Computed properties of Ti2WAl5 (Pmm2)

Ti2WAl5 was built from Ti2NbAl5 (Pmm2; itself made from Ti3Al5 by substitution) by replacing Nb by W.

Structure relaxed by PBEsol in the program VASP. Relaxed separately: the machine-learned potential PET-OMAD-S.

Computing times, on virtual CPUs of a shared server
Method | k-points | One run
PBEsol (VASP) | 11×10×5 | 4.9 min on 1 CPU
revTPSS (VASP) | 11×10×5 | 3.2 min on 4 CPUs
PET-OMAD-S | n/a | under 1 s on 1 CPU
One run is the wall time to compute the 8-atom cell from scratch, at fixed geometry with those k-points, plus any analysis of its bands, orbitals and charges, which differs between methods.

The density of states is a broadened average over interpolated bands, and can be 20% or more from the value at the Fermi level itself.

{"space_group": "Pmm2 (No. 25)", "abc_angstrom": [3.833, 4.049, 7.929], "angles": [90, 90, 90], "sites": [["Al", "1a", 0, 0, 0.9958], ["Al", "1a", 0, 0, 0.5071], ["Al", "1d", 0.5, 0.5, 0.5036], ["Al", "1c", 0.5, 0, 0.2409], ["Al", "1c", 0.5, 0, 0.7578], ["Ti", "1b", 0, 0.5, 0.2657], ["Ti", "1d", 0.5, 0.5, 0.9915], ["W", "1b", 0, 0.5, 0.7376]]}

Property | Method and value
Formation energy (eV/atom) | PBEsol gives −0.271, PET-OMAD-S gives −0.272
Volume per atom (Å³) | PBEsol gives 15.39, PET-OMAD-S gives 15.34
Bulk modulus (GPa) | PET-OMAD-S gives 123
Density of states at E_F (states/eV per atom) | PBEsol gives 0.58

It has no band gap in PBEsol, and the states at the Fermi level are mainly Ti d and W d.

At 0 K, PET-OMAD-S finds no imaginary vibration in a supercell of 32 atoms.